Crystal record: CuCoNiO4 (Pnma)

The starting structure is that of AgMnVO4 (Pnma), with Mn replaced by Ni, Ag replaced by Cu, and V replaced by Co.

Method
VASP relaxed the atoms and the lattice in PBE+U, with PBE PAW potentials (O, Co, Ni_pv, Cu), a 520 eV cutoff, Gaussian smearing of 0.05 eV, U = 3.32 eV on Co d, U = 6.2 eV on Ni d and 3×4×5 k-points along the computed cell's own vectors. r2SCAN was run once at that geometry, with no U, from the same starting spins. The spins are collinear and spin–orbit coupling is left out, so no moment has an orbital part. An atom's moment is the part within a sphere round it, so the atoms' moments needn't add up to the cell's. In a test, such moments on V to Ni lay typically 0.2 to 0.4 μB from measured ordered moments. In a test, a search of spin orders like the one below ended with antiparallel spins for three in four known antiferromagnets, and with parallel ones for seven in eight ferromagnets.

Computing times, on virtual CPUs of a shared Intel Xeon server
Method | k-points | Work | Runs | Total CPU time
PBE+U (VASP) | 3×4×5 | 1 cell of 28 atoms, relaxed | 26 | 61 h
r2SCAN (VASP) | 3×4×5 | 1 cell of 28 atoms, fixed geometry | 1 | 2.3 h
A total includes any relaxation, mostly from another method's geometry, and further runs for band edges, spin states, other properties or references, whose cells and meshes can differ.

A machine-learned potential finds that the relaxed structure, once disturbed, distorts and gains about 63 meV per atom or more. In a metal, r2SCAN tends to overstate moments. The PBE+U formation energy is against the pure elements, each relaxed by the same method but with no U on Co or Ni. It includes the fitted corrections of Wang et al. (2021) that the Materials Project uses: −0.687 eV for each O, −1.638 eV for each Co and −2.541 eV for each Ni. In a test on known compounds, such values lay typically 0.05 eV per atom from measured enthalpies, and over 0.18 in one case of ten. It doesn't show whether the crystal is stable against other compounds.

Structure
The crystal is orthorhombic, Pnma (No. 62), with a = 9.363 Å, b = 6.249 Å, c = 5.074 Å. These and the sites are of the conventional cell, and the computed one has 28 atoms.

Element | Site | Position | Spin moment in PBE+U (μB) | Spin moment in r2SCAN (μB)
O | 4c | 0.1175, 3/4, 0.1399 | 0.13 | 0.07
O | 4c | 0.1274, 1/4, 0.1729 | 0.16 | 0.07
O | 8d | 0.1285, 0.0082, 0.6733 | 0.21 | 0.32
Co | 4c | 0.1859, 1/4, 0.5204 | 2.80 | 2.91
Ni | 4a | 0, 0, 0 | −1.70 | −1.48
Cu | 4c | 0.1937, 3/4, 0.4936 | 0.04 | −0.36

Results
Property | Method and value
Net spin moment of the 28-atom cell | PBE+U gives 8.10 μB, r2SCAN gives 7.95 μB
Formation energy | PBE+U gives −0.977 eV/atom
Volume | PBE+U gives 10.60 Å³ per atom

In PBE+U the state given has antiparallel spins that don't cancel, and no gap or one of under 0.1 eV. Its spins started with sizes of 4 μB on Co and 3 μB on Ni. The crystal was first relaxed from a start with parallel spins, and two other patterns of signs were then tried at that geometry. The lower lay 76 meV per atom of Co or Ni below the first state, so it was relaxed in its turn and is the one given. The first had parallel spins, with a net moment of 23.14 μB for this cell. An order that wasn't tried may lie lower. The relaxation kept the symmetry of the atoms and their starting spins. Any distortions of under 0.02 Å were then averaged out.